Relaxed structures: C6Al2Cl10N2S4

Hydrostatic pressure was applied to C6Al2Cl10N2S4. The atoms and the lattice relaxed at each pressure.

C6Al2Cl10N2S4 (P-1), relaxed in LDA (CP2K):
{"group": "P-1", "cell": {"a": 6.738, "b": 6.899, "c": 11.256, "alpha": 105.74, "beta": 102.42, "gamma": 98.5}, "sites": [["Al", "2i", 0.297, 0.7947, 0.1867], ["C", "2i", 0.0141, 0.6175, 0.6242], ["C", "2i", 0.1609, 0.3945, 0.4705], ["C", "2i", 0.1757, 0.5134, 0.5965], ["Cl", "2i", 0.0441, 0.7957, 0.2711], ["Cl", "2i", 0.2622, 0.981, 0.0595], ["Cl", "2i", 0.2819, 0.4882, 0.0703], ["Cl", "2i", 0.3467, 0.2674, 0.4354], ["Cl", "2i", 0.4103, 0.0611, 0.6772], ["N", "2i", 0.3365, 0.5334, 0.6954], ["S", "2i", 0.0532, 0.7547, 0.7815], ["S", "2i", 0.3284, 0.666, 0.8307]]}

C6Al2Cl10N2S4 (P-1), at 0.5 GPa, relaxed in HSE06+D3 (VASP):
{"group": "P-1", "cell": {"a": 7.03, "b": 7.212, "c": 11.339, "alpha": 106.08, "beta": 102.15, "gamma": 98.85}, "sites": [["Al", "2i", 0.3026, 0.7927, 0.1903], ["C", "2i", 0.016, 0.617, 0.6231], ["C", "2i", 0.1541, 0.3978, 0.4696], ["C", "2i", 0.1697, 0.5163, 0.5944], ["Cl", "2i", 0.0705, 0.7926, 0.2848], ["Cl", "2i", 0.2577, 0.968, 0.0637], ["Cl", "2i", 0.2875, 0.4965, 0.0775], ["Cl", "2i", 0.3317, 0.2782, 0.4348], ["Cl", "2i", 0.4124, 0.0646, 0.6786], ["N", "2i", 0.3252, 0.5394, 0.6926], ["S", "2i", 0.0594, 0.7506, 0.7794], ["S", "2i", 0.3194, 0.6694, 0.8248]]}

C6Al2Cl10N2S4 (P-1), at 0.5 GPa, relaxed in r2SCAN+D4 (our DFT code):
{"group": "P-1", "cell": {"a": 6.909, "b": 7.099, "c": 11.338, "alpha": 106.13, "beta": 102.1, "gamma": 98.77}, "sites": [["Al", "2i", 0.3008, 0.7934, 0.1908], ["C", "2i", 0.0154, 0.6181, 0.6236], ["C", "2i", 0.157, 0.3966, 0.4696], ["C", "2i", 0.1729, 0.5158, 0.595], ["Cl", "2i", 0.0628, 0.7916, 0.2842], ["Cl", "2i", 0.2572, 0.9743, 0.0657], ["Cl", "2i", 0.2836, 0.4924, 0.0752], ["Cl", "2i", 0.3391, 0.2741, 0.4339], ["Cl", "2i", 0.4091, 0.0637, 0.6773], ["N", "2i", 0.3308, 0.5369, 0.6929], ["S", "2i", 0.0563, 0.7536, 0.7806], ["S", "2i", 0.3239, 0.6684, 0.8271]]}

C6Al2Cl10N2S4 (P-1), at 0.5 GPa, relaxed in LDA (CP2K):
{"group": "P-1", "cell": {"a": 6.659, "b": 6.839, "c": 11.216, "alpha": 105.95, "beta": 102.72, "gamma": 98.3}, "sites": [["Al", "2i", 0.2987, 0.7918, 0.1874], ["C", "2i", 0.014, 0.6191, 0.6246], ["C", "2i", 0.1633, 0.3936, 0.4711], ["C", "2i", 0.178, 0.5142, 0.5976], ["Cl", "2i", 0.0469, 0.7937, 0.2745], ["Cl", "2i", 0.2606, 0.9815, 0.0613], ["Cl", "2i", 0.2778, 0.4832, 0.0666], ["Cl", "2i", 0.3517, 0.2655, 0.4362], ["Cl", "2i", 0.4028, 0.0633, 0.6775], ["N", "2i", 0.3408, 0.5349, 0.6975], ["S", "2i", 0.0524, 0.7575, 0.7826], ["S", "2i", 0.3312, 0.6684, 0.8334]]}

C6Al2Cl10N2S4 (P-1), at 1 GPa, relaxed in HSE06+D3 (VASP):
{"group": "P-1", "cell": {"a": 6.903, "b": 7.135, "c": 11.299, "alpha": 106.69, "beta": 102.38, "gamma": 98.5}, "sites": [["Al", "2i", 0.3047, 0.789, 0.1912], ["C", "2i", 0.0157, 0.6195, 0.624], ["C", "2i", 0.1573, 0.396, 0.47], ["C", "2i", 0.1725, 0.517, 0.5956], ["Cl", "2i", 0.0733, 0.7896, 0.2889], ["Cl", "2i", 0.2563, 0.9692, 0.067], ["Cl", "2i", 0.2835, 0.4894, 0.0726], ["Cl", "2i", 0.3386, 0.2746, 0.4354], ["Cl", "2i", 0.4028, 0.0677, 0.6788], ["N", "2i", 0.3304, 0.5408, 0.6951], ["S", "2i", 0.0585, 0.7551, 0.7814], ["S", "2i", 0.3231, 0.6726, 0.8282]]}

C6Al2Cl10N2S4 (P-1), at 1 GPa, relaxed in r2SCAN+D4 (our DFT code):
{"group": "P-1", "cell": {"a": 6.81, "b": 7.031, "c": 11.313, "alpha": 106.54, "beta": 102.49, "gamma": 98.42}, "sites": [["Al", "2i", 0.303, 0.7892, 0.1908], ["C", "2i", 0.0151, 0.6201, 0.624], ["C", "2i", 0.1597, 0.3952, 0.4704], ["C", "2i", 0.1754, 0.5165, 0.5963], ["Cl", "2i", 0.0671, 0.7888, 0.2876], ["Cl", "2i", 0.2554, 0.9741, 0.0676], ["Cl", "2i", 0.2791, 0.4854, 0.0703], ["Cl", "2i", 0.3451, 0.2713, 0.4352], ["Cl", "2i", 0.3999, 0.0672, 0.6789], ["N", "2i", 0.3353, 0.5383, 0.6954], ["S", "2i", 0.0552, 0.7571, 0.7818], ["S", "2i", 0.3269, 0.6712, 0.8302]]}

C6Al2Cl10N2S4 (P-1), at 1 GPa, relaxed in LDA (CP2K):
{"group": "P-1", "cell": {"a": 6.602, "b": 6.787, "c": 11.154, "alpha": 106.14, "beta": 102.92, "gamma": 98.0}, "sites": [["Al", "2i", 0.3015, 0.7889, 0.189], ["C", "2i", 0.014, 0.6209, 0.6251], ["C", "2i", 0.1651, 0.3927, 0.4714], ["C", "2i", 0.1799, 0.5151, 0.5985], ["Cl", "2i", 0.0526, 0.7916, 0.2799], ["Cl", "2i", 0.259, 0.9815, 0.0636], ["Cl", "2i", 0.2745, 0.4786, 0.0635], ["Cl", "2i", 0.3561, 0.2643, 0.4365], ["Cl", "2i", 0.3951, 0.0652, 0.6777], ["N", "2i", 0.3441, 0.5365, 0.6995], ["S", "2i", 0.0517, 0.7605, 0.784], ["S", "2i", 0.3334, 0.6712, 0.836]]}

C6Al2Cl10N2S4 (P-1), at 1.5 GPa, relaxed in r2SCAN+D4 (our DFT code):
{"group": "P-1", "cell": {"a": 6.731, "b": 6.978, "c": 11.29, "alpha": 107.04, "beta": 102.93, "gamma": 98.08}, "sites": [["Al", "2i", 0.3062, 0.7841, 0.1914], ["C", "2i", 0.0152, 0.6225, 0.6245], ["C", "2i", 0.162, 0.3939, 0.471], ["C", "2i", 0.1779, 0.5177, 0.5975], ["Cl", "2i", 0.0747, 0.7845, 0.2924], ["Cl", "2i", 0.2533, 0.9727, 0.0703], ["Cl", "2i", 0.2751, 0.4781, 0.0653], ["Cl", "2i", 0.3503, 0.2689, 0.4363], ["Cl", "2i", 0.39, 0.0707, 0.68], ["N", "2i", 0.3397, 0.5405, 0.6979], ["S", "2i", 0.0548, 0.7611, 0.7832], ["S", "2i", 0.33, 0.6749, 0.8334]]}

C6Al2Cl10N2S4 (P-1), at 1.5 GPa, relaxed in LDA (CP2K):
{"group": "P-1", "cell": {"a": 6.545, "b": 6.742, "c": 11.114, "alpha": 106.38, "beta": 103.27, "gamma": 97.68}, "sites": [["Al", "2i", 0.3047, 0.7847, 0.1902], ["C", "2i", 0.0142, 0.6231, 0.6254], ["C", "2i", 0.167, 0.3916, 0.472], ["C", "2i", 0.182, 0.5163, 0.5995], ["Cl", "2i", 0.0599, 0.7881, 0.2851], ["Cl", "2i", 0.2572, 0.9804, 0.0659], ["Cl", "2i", 0.2709, 0.4733, 0.0596], ["Cl", "2i", 0.3605, 0.2626, 0.4374], ["Cl", "2i", 0.387, 0.0675, 0.6783], ["N", "2i", 0.3478, 0.5385, 0.7016], ["S", "2i", 0.0515, 0.7641, 0.7851], ["S", "2i", 0.3361, 0.6746, 0.8387]]}
